Relaxed structures: NbO2

Films of NbO2 with (001) faces were cut to different thicknesses. Each has the bulk's composition, and bare surfaces. The in-plane lattice was held at the bulk's, and all atoms relaxed.

NbO2 (P21/c), relaxed in r2SCAN (VASP):
{"group": "P2_1/c", "cell": {"a": 5.69, "b": 4.844, "c": 5.701, "beta": 116.51}, "sites": [["Nb", "4e", 0.2309, 0.0225, 0.2156], ["O", "4e", 0.1244, 0.7283, 0.4041], ["O", "4e", 0.4045, 0.1997, 0.6083]]}

The (001) surface of NbO2 (P21/c), 5.1 Å film, relaxed in r2SCAN (VASP):
12
Lattice="5.6905 0 0 0 4.8435 0 0 0 17.1859" pbc="T T F"
O 2.094 3.675 6.402
O 4.916 3.826 6.789
Nb 0.692 2.969 7.485
Nb 3.244 4.751 7.554
O 1.625 1.241 7.906
O 4.568 1.46 7.852
O 0.408 3.384 9.334
O 3.351 3.603 9.28
Nb 1.731 0.092 9.632
Nb 4.283 1.875 9.701
O 0.059 1.017 10.397
O 2.881 1.169 10.784

The (001) surface of NbO2 (P21/c), 5.1 Å film, relaxed in PBEsol (GPAW):
12
Lattice="5.6438 0 0 0 4.8031 0 0 0 17.1859" pbc="T T F"
O 2.069 3.651 6.414
O 4.869 3.783 6.787
Nb 0.681 2.946 7.503
Nb 3.225 4.704 7.555
O 4.55 1.442 7.844
O 1.626 1.232 7.92
O 0.384 3.361 9.342
O 3.309 3.571 9.266
Nb 1.71 0.099 9.631
Nb 4.253 1.857 9.683
O 0.066 1.021 10.399
O 2.865 1.152 10.772

The (001) surface of NbO2 (P21/c), 7.6 Å film, relaxed in r2SCAN (VASP):
18
Lattice="5.6905 0 0 0 4.8435 0 0 0 19.7224" pbc="T T F"
O 2.22 3.6 6.353
O 5.025 3.8 6.832
Nb 0.853 2.878 7.436
Nb 3.38 4.743 7.524
O 1.623 1.108 7.891
O 4.37 1.446 8.113
O 3.571 3.861 9.261
O 0.474 3.22 9.359
Nb 1.722 4.681 9.679
Nb 4.497 2.26 10.044
O 0.054 0.799 10.363
O 2.648 1.439 10.461
O 1.849 3.868 11.61
O 4.596 3.529 11.831
Nb 2.84 2.321 12.198
Nb 5.367 0.456 12.287
O 1.194 1.378 12.891
O 4 1.178 13.369

The (001) surface of NbO2 (P21/c), 7.6 Å film, relaxed in PBEsol (GPAW):
18
Lattice="5.6438 0 0 0 4.8031 0 0 0 19.7224" pbc="T T F"
O 2.188 3.56 6.382
O 4.978 3.775 6.841
Nb 0.83 2.851 7.461
Nb 3.347 4.712 7.534
O 1.615 1.092 7.914
O 4.358 1.446 8.101
O 3.551 3.829 9.248
O 0.479 3.182 9.379
Nb 1.711 4.645 9.688
Nb 4.457 2.243 10.035
O 0.045 0.78 10.343
O 2.617 1.427 10.475
O 1.81 3.848 11.621
O 4.554 3.493 11.809
Nb 2.821 2.311 12.188
Nb 5.338 0.45 12.261
O 1.19 1.374 12.882
O 3.98 1.158 13.34

The (001) surface of NbO2 (P21/c), 10.1 Å film, relaxed in r2SCAN (VASP):
24
Lattice="5.6905 0 0 0 4.8435 0 0 0 22.259" pbc="T T F"
O 2.196 3.775 6.314
O 4.999 4.006 6.859
Nb 0.783 3.079 7.416
Nb 3.213 0.023 7.531
O 1.671 1.359 7.942
O 4.55 1.588 8.01
O 3.447 3.835 9.234
O 0.438 3.412 9.355
Nb 1.749 0.048 9.654
Nb 4.562 2.192 9.796
O 0.004 0.918 10.633
O 2.902 1.531 10.594
O 1.769 3.925 11.626
O 4.561 3.312 11.665
Nb 2.901 2.651 12.463
Nb 0.024 4.796 12.605
O 1.334 1.432 12.904
O 4.016 1.009 13.025
O 2.913 3.255 14.249
O 0.102 3.485 14.317
Nb 4.251 4.82 14.728
Nb 0.99 1.764 14.843
O 2.464 0.837 15.4
O 5.267 1.069 15.945

The (001) surface of NbO2 (P21/c), 10.1 Å film, relaxed in PBEsol (GPAW):
24
Lattice="5.6438 0 0 0 4.8031 0 0 0 22.259" pbc="T T F"
O 2.16 3.762 6.347
O 4.945 3.972 6.874
Nb 0.764 3.057 7.448
Nb 3.194 0.03 7.55
O 1.672 1.357 7.955
O 4.543 1.582 7.986
O 3.396 3.792 9.243
O 0.424 3.395 9.367
Nb 1.727 0.068 9.679
Nb 4.509 2.162 9.784
O 2.861 1.519 10.615
O 5.625 0.9 10.655
O 4.54 3.284 11.644
O 1.777 3.903 11.604
Nb 2.892 2.641 12.475
Nb 0.031 4.735 12.58
O 1.334 1.408 12.892
O 4.005 1.011 13.016
O 2.859 3.221 14.273
O 0.086 3.446 14.304
Nb 4.208 4.773 14.709
Nb 0.994 1.746 14.811
O 2.457 0.831 15.385
O 5.242 1.041 15.912
